Mn2NiMg3 (P4/mmm)

Mn2NiMg3 was built from Mn2NiZn3 (P4/mmm; itself made from MnZn by substitution) by replacing Zn by Mg.

Structure relaxed by PBEsol in the program VASP. Relaxed separately: the machine-learned potential MACE-MPA-0.

Computing times, on virtual CPUs of a shared server
Method | k-points | One run
PBEsol (VASP) | 10×10×2 | 3.8 min on 6 CPUs
MACE-MPA-0 | n/a | under 1 s on 1 CPU
One run is the wall time to compute the 12-atom cell from scratch, at fixed geometry with those k-points, plus any analysis of its bands, orbitals and charges, which differs between methods.

The density of states is a broadened average over interpolated bands, and can be 20% or more from the value at the Fermi level itself. The formation energy's elemental references include antiferromagnetic fcc Mn. The spins were started parallel, and another order may lie lower.

data_Mn2NiMg3
_symmetry_space_group_name_H-M 'P4/mmm'
_symmetry_Int_Tables_number 123
_cell_length_a 2.972
_cell_length_b 2.972
_cell_length_c 20.705
_cell_angle_alpha 90
_cell_angle_beta 90
_cell_angle_gamma 90
loop_
_atom_site_label
_atom_site_fract_x
_atom_site_fract_y
_atom_site_fract_z
Mn1 0 0 0.2375
Mn2 0 0 0.4125
Ni1 0 0 0.0741
Mg1 0.5 0.5 0
Mg2 0.5 0.5 0.1487
Mg3 0.5 0.5 0.3248
Mg4 0.5 0.5 0.5

At 0 K, MACE-MPA-0 finds no imaginary vibration in a supercell of 48 atoms. In PBEsol it is unstable against its elements.

Property | Method and value
Formation energy (eV/atom) | PBEsol gives 0.241, MACE-MPA-0 gives 0.128
Spin moment per atom (μB) | PBEsol gives 1.06
Volume per atom (Å³) | PBEsol gives 15.24, MACE-MPA-0 gives 16.16
Bulk modulus (GPa) | MACE-MPA-0 gives 62
Density of states within 0.4 eV of E_F (states/eV per atom) | PBEsol gives 0.74

It has no band gap in PBEsol, and the states at the Fermi level are mainly Mn d.